Computed properties of BaPd2CS (P4mm)

BaPd2CS was derived from BaPd2CSe (P4mm; itself made from BaPd2P2 by substitution) by replacing Se by S.

We optimised the atoms and lattice with plane-wave PBEsol in VASP, keeping the symmetry. For comparison we relaxed it with the machine-learned potential PET-MAD-S 1.6.

Computing times, on virtual CPUs of a shared server
Method | k-points | One run
PBEsol (VASP) | 10×10×6 | 90 s on 1 CPU
PET-MAD-S 1.6 | n/a | under 1 s on 1 CPU
One run is the wall time to compute the 5-atom cell from scratch, at fixed geometry with those k-points, plus any analysis of its bands, orbitals and charges, which differs between methods.

The density of states is a broadened average over interpolated bands, and can be 20% or more from the value at the Fermi level itself. The formation energy's elemental references include diamond-cubic C and the S8 molecule.

Tetragonal, P4mm (No. 99), with a = 3.821 Å, c = 6.106 Å
C 1b (1/2, 1/2, 0.691)
S 1b (1/2, 1/2, 0.241)
Pd 2c (0, 1/2, 0.537)
Ba 1a (0, 0, 0.994)

Property | PBEsol | PET-MAD-S 1.6
Formation energy (eV/atom) | −0.225 | −0.326
Volume per atom (Å³) | 17.83 | 18.81
Density of states at E_F (states/eV per atom) | 0.33 | n/a

It has no band gap in PBEsol.

At 0 K, PET-MAD-S 1.6 finds it unstable against strain.